Relaxed structures: Rb2MnF5

In Rb2MnF5, a fraction x of the Rb atoms was replaced by K. Every composition used one cell of 8 atoms with 2 of these sites, and the atoms and the lattice relaxed.

Rb2MnF5 (P4/mmm), spin-polarized, not the ground state, relaxed in HSE06 (VASP):
{"group": "P4/mmm", "cell": {"a": 6.119, "c": 4.185}, "sites": [["F", "1b", 0, 0, 0.5], ["F", "4j", 0.2154, 0.2154, 0], ["Mn", "1a", 0, 0, 0], ["Rb", "2e", 0, 0.5, 0.5]]}

Rb2MnF5 (P4/mmm), spin-polarized, not the ground state, relaxed in TM (VASP):
{"group": "P4/mmm", "cell": {"a": 5.928, "c": 4.163}, "sites": [["F", "1b", 0, 0, 0.5], ["F", "4j", 0.224, 0.224, 0], ["Mn", "1a", 0, 0, 0], ["Rb", "2e", 0, 0.5, 0.5]]}

Rb2MnF5 (P4/mmm), spin-polarized, not the ground state, relaxed in LDA+U (SIESTA):
{"group": "P4/mmm", "cell": {"a": 5.784, "c": 4.077}, "sites": [["F", "1b", 0, 0, 0.5], ["F", "4j", 0.2269, 0.2269, 0], ["Mn", "1a", 0, 0, 0], ["Rb", "2e", 0, 0.5, 0.5]]}

KRbMnF5 (Pmmm), spin-polarized, relaxed in LDA+U (SIESTA):
{"group": "Pmmm", "cell": {"a": 4.043, "b": 5.535, "c": 5.807}, "sites": [["F", "1b", 0.5, 0, 0], ["F", "4u", 0, 0.2378, 0.225], ["K", "1f", 0.5, 0.5, 0], ["Mn", "1a", 0, 0, 0], ["Rb", "1d", 0.5, 0, 0.5]]}

K2MnF5 (P4/mmm), spin-polarized, not the ground state, unstable to distortion according to a learned potential, relaxed in HSE06 (VASP):
{"group": "P4/mmm", "cell": {"a": 5.882, "c": 4.115}, "sites": [["F", "1b", 0, 0, 0.5], ["F", "4j", 0.2238, 0.2238, 0], ["K", "2e", 0, 0.5, 0.5], ["Mn", "1a", 0, 0, 0]]}

K2MnF5 (P4/mmm), spin-polarized, not the ground state, unstable to distortion according to a learned potential, relaxed in PBEsol (VASP):
{"group": "P4/mmm", "cell": {"a": 5.815, "c": 4.015}, "sites": [["F", "1b", 0, 0, 0.5], ["F", "4j", 0.2282, 0.2282, 0], ["K", "2e", 0, 0.5, 0.5], ["Mn", "1a", 0, 0, 0]]}

K2MnF5 (P4/mmm), spin-polarized, not the ground state, unstable to distortion according to a learned potential, relaxed in r2SCAN (VASP):
{"group": "P4/mmm", "cell": {"a": 5.754, "c": 4.092}, "sites": [["F", "1b", 0, 0, 0.5], ["F", "4j", 0.2291, 0.2291, 0], ["K", "2e", 0, 0.5, 0.5], ["Mn", "1a", 0, 0, 0]]}
